Relaxed structures: GeSi2

One point defect at a time was put into GeSi2: Si vacancy (site 6 of 8); Ge vacancy (site 2 of 4); Ge vacancy (site 4 of 4). The perfect cell has 24 atoms. Its lattice was held, and the atoms relaxed.

A neutral Si vacancy (site 6 of 8) in GeSi2 (Pm), 24-atom cell, relaxed in PBE (GPAW):
23
Lattice="-6.8114 -3.9376 0 6.8114 -3.9376 0 0.0001 -3.9376 9.6373" pbc="T T T"
Si -1.922 -7.247 1.515
Ge 0.738 -5.906 1.501
Si -1.922 -4.566 1.515
Ge 1.131 -1.969 1.61
Si 0.04 -7.922 2.59
Si -3.48 -5.906 2.619
Si 0.04 -3.891 2.59
Ge 3.257 -5.906 4.33
Si 0.039 -7.897 4.934
Si 0.039 -3.915 4.934
Ge -3.5 -5.906 5.019
Ge 5.522 -5.906 5.463
Si 2.282 -7.749 5.665
Ge -1.119 -5.906 5.684
Si 2.282 -4.064 5.665
Si -1.129 -9.844 7.854
Si -4.573 -7.891 8.043
Si 2.238 -7.859 8.044
Si -1.107 -5.906 8.117
Si 1.087 -9.844 8.722
Ge -2.253 -7.93 8.817
Ge 4.558 -7.82 8.817
Si 1.138 -5.906 8.838

A neutral Ge vacancy (site 2 of 4) in GeSi2 (Pm), 24-atom cell, relaxed in PBE (GPAW):
23
Lattice="-6.8114 -3.9376 0 6.8114 -3.9376 0 0.0001 -3.9376 9.6373" pbc="T T T"
Ge 1.145 -1.969 1.54
Si -2.279 -3.953 1.599
Si 4.532 -3.922 1.599
Si -0.041 -7.893 2.38
Si -3.392 -5.906 2.394
Si 3.494 -5.906 2.392
Si -0.041 -3.92 2.38
Si 0.03 -7.87 4.753
Ge -3.445 -5.906 4.816
Ge 3.369 -5.906 4.827
Si 0.03 -3.943 4.753
Ge -1.105 -5.906 5.612
Si 2.22 -7.888 5.653
Ge 5.733 -5.906 5.656
Si 2.22 -3.925 5.653
Si -1.107 -5.906 8.038
Si -1.023 -9.844 8.113
Si 2.205 -7.924 8.052
Si -4.607 -7.826 8.052
Ge -2.28 -7.888 8.804
Ge 4.531 -7.862 8.804
Si 1.146 -5.906 8.757
Si 1.155 -9.844 9.067

A neutral Ge vacancy (site 4 of 4) in GeSi2 (Pm), 24-atom cell, relaxed in PBE (GPAW):
23
Lattice="-6.8114 -3.9376 0 6.8114 -3.9376 0 0.0001 -3.9376 9.6373" pbc="T T T"
Ge 1.216 -5.906 1.642
Ge 1.137 -1.969 1.584
Si 4.517 -3.992 1.694
Si -2.294 -3.883 1.694
Si -0.021 -7.861 2.384
Si -3.366 -5.906 2.354
Si -0.021 -3.951 2.384
Si 3.44 -5.906 2.692
Si 0.027 -7.859 4.748
Si 0.027 -3.954 4.748
Ge -3.421 -5.906 4.765
Si 2.217 -7.895 5.596
Ge -1.105 -5.906 5.622
Ge 5.711 -5.906 5.591
Si 2.217 -3.917 5.596
Si -1.112 -9.844 8.049
Si -4.574 -7.881 7.979
Si 2.238 -7.869 7.979
Si -1.111 -5.906 8.043
Si 1.155 -9.844 8.808
Si 1.134 -5.906 8.783
Ge -2.287 -7.863 8.863
Ge 4.525 -7.887 8.863
